Orthorhombic TaNb2Co3 from first principles

This crystal was built from TaNb2Ru3 (Pmmm; itself made from NbRu by substitution) by replacing Ru by Co.

How was it computed?
We optimised the atoms and lattice with plane-wave r2SCAN in our DFT code, keeping the symmetry. We then ran LDA (VASP) on the result. For comparison we relaxed it with PBEsol (our DFT code).

Computing times, on virtual CPUs of a shared Intel Xeon (Granite Rapids) server
Method | k-points | One run
r2SCAN (our DFT code) | 13×12×5 | 2 min on 6 CPUs
PBEsol (our DFT code) | 13×12×5 | 3.6 min on 2 CPUs
LDA (VASP) | 13×12×5 | not given
r2SCAN (our DFT code, second run) | 13×12×5 | 1.8 min on 4 CPUs
One run is the wall time to compute the 6-atom cell from scratch, at fixed geometry with those k-points, plus any analysis of its bands, orbitals and charges, which differs between methods.

To within 0.02 Å, the relaxed crystal has the higher symmetry P4/mmm. In a test of crystals so near a higher symmetry, about one in twenty had stopped over 1 meV per atom short of its minimum. r2SCAN tends to overstate a metal's moments. The density of states is a broadened average over interpolated bands, and can be 20% or more from the value at the Fermi level itself. Bulk TaNb2Co3 was computed with parallel spins. At its relaxed geometry under PBEsol, the lower of two antiparallel starts ends within 15 meV per magnetic atom, so the true order is left open. A review of the runs doubts the formation energy from LDA (VASP), as the result may owe much to the strain of another method's geometry.

What does the calculation predict?
Property | r2SCAN | PBEsol | LDA
Formation energy (eV/atom) | −0.171 | −0.050 | n/a
Spin moment per atom (μB) | 0.92 | 0.84 | 0.05
Volume per atom (Å³) | 14.58 | 14.09 | n/a
Density of states at E_F (states/eV per atom) | 0.35 | 0.99 | 1.74

It has no band gap in r2SCAN, and the states at the Fermi level are mainly Nb d, Co d and Ta d. The machine-learned potential MACE-MPA-0 has no result, as it relaxes the crystal to another structure.

Where are the atoms?
data_TaNb2Co3
_symmetry_space_group_name_H-M 'Pmmm'
_symmetry_Int_Tables_number 47
_cell_length_a 3.075
_cell_length_b 3.079
_cell_length_c 9.237
_cell_angle_alpha 90
_cell_angle_beta 90
_cell_angle_gamma 90
loop_
_atom_site_label
_atom_site_fract_x
_atom_site_fract_y
_atom_site_fract_z
Nb1 0 0 0.1668
Co1 0.5 0.5 0.3364
Co2 0.5 0.5 0
Ta1 0 0 0.5